Relaxed structures: LuFeC2

In LuFeC2, every Lu atom was replaced by Y or Zr. Each began in the structure of LuFeC2, and the atoms and the lattice relaxed within its symmetry.

LuFeC2 (P4/nmm), spin-polarized, relaxed in PBEsol (VASP):
{"group": "P4/nmm", "origin": 2, "cell": {"a": 3.402, "c": 7.324}, "sites": [["C", "2c", 0.25, 0.25, 0.149], ["C", "2c", 0.25, 0.25, 0.3451], ["Fe", "2a", 0.25, 0.75, 0], ["Lu", "2c", 0.25, 0.25, 0.66]]}

LuFeC2 (P4/nmm), spin-polarized, relaxed in rVV10 (our DFT code):
{"group": "P4/nmm", "origin": 2, "cell": {"a": 3.455, "c": 7.466}, "sites": [["C", "2c", 0.25, 0.25, 0.154], ["C", "2c", 0.25, 0.25, 0.3452], ["Fe", "2a", 0.25, 0.75, 0], ["Lu", "2c", 0.25, 0.25, 0.6585]]}

YFeC2 (P4/nmm), spin-polarized, relaxed in rVV10 (our DFT code):
{"group": "P4/nmm", "origin": 2, "cell": {"a": 3.526, "c": 7.561}, "sites": [["C", "2c", 0.25, 0.25, 0.153], ["C", "2c", 0.25, 0.25, 0.3407], ["Fe", "2a", 0.25, 0.75, 0], ["Y", "2c", 0.25, 0.25, 0.6635]]}

YFeC2 (P4/nmm), spin-polarized, relaxed in r2SCAN (our DFT code) (doubtful):
{"group": "P4/nmm", "origin": 2, "cell": {"a": 3.495, "c": 7.742}, "sites": [["C", "2c", 0.25, 0.25, 0.17], ["C", "2c", 0.25, 0.25, 0.3493], ["Fe", "2a", 0.25, 0.75, 0], ["Y", "2c", 0.25, 0.25, 0.6624]]}

ZrFeC2 (P4/nmm), relaxed in rVV10 (our DFT code):
{"group": "P4/nmm", "origin": 2, "cell": {"a": 3.412, "c": 7.192}, "sites": [["C", "2c", 0.25, 0.25, 0.1472], ["C", "2c", 0.25, 0.25, 0.3517], ["Fe", "2a", 0.25, 0.75, 0], ["Zr", "2c", 0.25, 0.25, 0.6618]]}

ZrFeC2 (P4/nmm), relaxed in r2SCAN (our DFT code):
{"group": "P4/nmm", "origin": 2, "cell": {"a": 3.364, "c": 7.172}, "sites": [["C", "2c", 0.25, 0.25, 0.1466], ["C", "2c", 0.25, 0.25, 0.3527], ["Fe", "2a", 0.25, 0.75, 0], ["Zr", "2c", 0.25, 0.25, 0.6629]]}

YFeC2 (P4/nmm), held on the lattice of LuFeC2, spin-polarized, relaxed in PBEsol (VASP):
{"group": "P4/nmm", "origin": 2, "cell": {"a": 3.402, "c": 7.324}, "sites": [["C", "2c", 0.25, 0.25, 0.1481], ["C", "2c", 0.25, 0.25, 0.3431], ["Fe", "2a", 0.25, 0.75, 0], ["Y", "2c", 0.25, 0.25, 0.6659]]}

YFeC2 (P4/nmm), held on the lattice of LuFeC2, spin-polarized, relaxed in rVV10 (our DFT code):
{"group": "P4/nmm", "origin": 2, "cell": {"a": 3.455, "c": 7.466}, "sites": [["C", "2c", 0.25, 0.25, 0.1533], ["C", "2c", 0.25, 0.25, 0.3432], ["Fe", "2a", 0.25, 0.75, 0], ["Y", "2c", 0.25, 0.25, 0.6646]]}

YFeC2 (P4/nmm), held on the lattice of LuFeC2, spin-polarized, relaxed in r2SCAN (our DFT code) (doubtful):
{"group": "P4/nmm", "origin": 2, "cell": {"a": 3.411, "c": 7.613}, "sites": [["C", "2c", 0.25, 0.25, 0.1669], ["C", "2c", 0.25, 0.25, 0.3499], ["Fe", "2a", 0.25, 0.75, 0], ["Y", "2c", 0.25, 0.25, 0.6653]]}
